Relaxed structures: HPbOI

The amount of Sb in HPbOI was varied, by putting it in place of one Pb atom in cells of 32 and 16 atoms. In each cell the atoms and the lattice relaxed.

HPbOI (Pnma), relaxed in HSE06:
{"group": "Pnma", "cell": {"a": 7.928, "b": 4.239, "c": 10.654}, "sites": [["H", "4c", 0.1872, 0.75, 0.1052], ["I", "4c", 0.0554, 0.75, 0.6811], ["O", "4c", 0.1138, 0.75, 0.0329], ["Pb", "4c", 0.1774, 0.25, 0.919]]}

HPbOI (Pnma), relaxed in PBEsol:
{"group": "Pnma", "cell": {"a": 7.709, "b": 4.17, "c": 10.44}, "sites": [["H", "4c", 0.1962, 0.75, 0.1089], ["I", "4c", 0.0497, 0.75, 0.6785], ["O", "4c", 0.1185, 0.75, 0.0344], ["Pb", "4c", 0.1845, 0.25, 0.9179]]}

HPbOI (Pnma), relaxed in r2SCAN:
{"group": "Pnma", "cell": {"a": 7.915, "b": 4.233, "c": 10.557}, "sites": [["H", "4c", 0.1855, 0.75, 0.1089], ["I", "4c", 0.0516, 0.75, 0.6811], ["O", "4c", 0.1142, 0.75, 0.0344], ["Pb", "4c", 0.1802, 0.25, 0.9205]]}

Sb substituting for Pb in HPbOI (Pnma), 12.5% Sb, spin-polarized, relaxed in HSE06:
32
Lattice="0 -8.5197 0 7.973 -4.2599 -0.118 -0.1633 4.2599 10.6338" pbc="T T T"
O 0.928 -5.338 0.285
O 0.928 -1.051 0.285
Pb 6.607 -9.609 0.712
Pb 6.607 -5.3 0.712
H 1.515 -5.327 1.051
H 1.515 -1.063 1.051
I 3.499 -7.455 1.968
I 3.586 -3.195 1.996
I 7.767 -7.455 3.115
I 7.482 -3.195 3.331
H 5.321 -5.137 4.237
H 5.321 -1.252 4.237
Pb 2.375 -5.24 4.393
Pb 2.375 -1.15 4.393
O 4.762 -5.307 5.006
O 4.762 -1.083 5.006
O 3.139 -7.455 5.623
Sb 5.204 -7.455 5.577
O 2.895 -3.195 5.67
H 2.263 -3.195 6.401
Pb 5.173 -3.195 6.39
H 2.81 1.065 6.53
I 0.324 -5.354 7.184
I 0.324 -1.036 7.184
I 4.228 -5.293 8.736
I 4.228 -1.097 8.736
H 6.358 -7.455 9.336
H 6.294 -3.195 9.416
Pb 1.29 -3.195 9.719
Pb 1.231 1.065 9.702
O 6.924 -7.455 10.119
O 6.919 -3.195 10.15

Sb substituting for Pb in HPbOI (Pnma), 12.5% Sb, spin-polarized, relaxed in PBEsol:
32
Lattice="0 -8.3904 0 7.7125 -4.1952 -0.1095 -0.1507 4.1952 10.3795" pbc="T T T"
O 0.908 -5.247 0.303
O 0.908 -1.046 0.303
Pb 6.289 -9.462 0.71
Pb 6.289 -5.221 0.71
H 1.503 -5.219 1.082
H 1.503 -1.074 1.082
I 3.458 -7.342 1.884
I 3.496 -3.146 1.86
I 7.489 -7.342 3.075
I 7.254 -3.146 3.298
H 5.284 -9.575 4.11
H 5.284 -5.108 4.11
Pb 2.291 -5.185 4.292
Pb 2.291 -1.107 4.292
O 4.692 -5.233 4.885
O 4.692 -1.06 4.885
O 3.026 -7.342 5.527
O 2.814 -3.146 5.53
Sb 5.134 -7.342 5.596
Pb 5.137 -3.146 6.196
H 2.179 -3.146 6.28
H 2.65 1.049 6.435
I 0.251 -5.237 6.965
I 0.251 -1.056 6.965
I 4.037 -5.242 8.501
I 4.037 -1.05 8.501
H 6.081 -7.342 9.062
H 5.974 -3.146 9.153
Pb 1.299 -3.146 9.494
Pb 1.225 1.049 9.474
O 6.648 -7.342 9.865
O 6.615 -3.146 9.896

Sb substituting for Pb in HPbOI (Pnma), 12.5% Sb, spin-polarized, relaxed in r2SCAN:
32
Lattice="0 -8.5142 0 7.9428 -4.2571 -0.1013 -0.142 4.2571 10.523" pbc="T T T"
O 0.919 -5.333 0.304
O 0.919 -1.053 0.304
Pb 6.538 -9.602 0.704
Pb 6.538 -5.297 0.704
H 1.483 -5.318 1.09
H 1.483 -1.068 1.09
I 3.529 -7.45 1.935
I 3.607 -3.193 1.953
I 7.749 -7.45 3.095
I 7.481 -3.193 3.316
H 5.316 -5.158 4.165
H 5.316 -1.227 4.165
Pb 2.366 -5.245 4.38
Pb 2.366 -1.141 4.38
O 4.77 -5.303 4.953
O 4.77 -1.083 4.953
O 3.133 -7.45 5.593
Sb 5.217 -7.45 5.559
O 2.908 -3.193 5.625
Pb 5.223 -3.193 6.289
H 2.298 -3.193 6.378
H 2.805 1.064 6.505
I 0.306 -5.341 7.104
I 0.306 -1.045 7.104
I 4.206 -5.301 8.631
I 4.206 -1.085 8.631
H 6.363 -7.45 9.212
H 6.296 -3.193 9.286
Pb 1.325 -3.193 9.648
Pb 1.266 1.064 9.634
O 6.906 -7.45 10.015
O 6.897 -3.193 10.044

Sb substituting for Pb in HPbOI (Pnma), 25% Sb, spin-polarized, relaxed in HSE06:
16
Lattice="0 -4.2816 0 -7.9207 0 0.2732 0.3748 0 -10.6241" pbc="T T T"
O -6.618 -1.07 -10.155
Pb -1.007 -1.07 -9.887
H -6.033 -1.07 -9.388
I -4.039 -3.211 -8.343
I 0.069 -3.211 -7.312
Pb -5.411 -1.07 -6.049
H -2.356 -1.07 -6.038
O -2.902 -1.07 -5.24
O -4.603 -3.211 -4.729
Sb -2.544 -3.211 -4.501
H -5.042 -3.211 -3.869
I -7.371 -1.07 -3.292
I -3.629 -1.07 -1.64
H -1.497 -3.211 -1.207
Pb -6.484 -3.211 -0.711
O -0.901 -3.211 -0.446

Sb substituting for Pb in HPbOI (Pnma), 25% Sb, spin-polarized, relaxed in PBEsol:
16
Lattice="0 -4.21 0 -7.6934 0 0.2327 0.3211 0 -10.3074" pbc="T T T"
O -6.478 -1.052 -9.825
Pb -1.117 -1.052 -9.55
H -5.887 -1.052 -9.042
I -3.911 -3.157 -8.209
I 0.004 -3.157 -7.09
Pb -5.219 -1.052 -5.865
H -2.173 -1.052 -5.932
O -2.768 -1.052 -5.148
O -4.481 -3.157 -4.586
Sb -2.367 -3.157 -4.299
H -4.932 -3.157 -3.712
I -7.28 -1.052 -3.236
I -3.591 -1.052 -1.717
H -1.535 -3.157 -1.241
Pb -6.289 -3.157 -0.7
O -0.954 -3.157 -0.448

Sb substituting for Pb in HPbOI (Pnma), 25% Sb, spin-polarized, relaxed in r2SCAN:
16
Lattice="0 -4.2812 0 -7.9127 0 0.2452 0.3416 0 -10.4845" pbc="T T T"
O -6.655 -1.07 -10.009
Pb -1.075 -1.07 -9.756
H -6.094 -1.07 -9.221
I -4.019 -3.211 -8.281
I 0.058 -3.211 -7.236
H -2.377 -1.07 -6.024
Pb -5.403 -1.07 -5.949
O -2.911 -1.07 -5.214
O -4.607 -3.211 -4.665
Sb -2.525 -3.211 -4.454
H -5.028 -3.211 -3.791
I -7.418 -1.07 -3.261
I -3.649 -1.07 -1.676
H -1.481 -3.211 -1.239
Pb -6.471 -3.211 -0.685
O -0.914 -3.211 -0.453
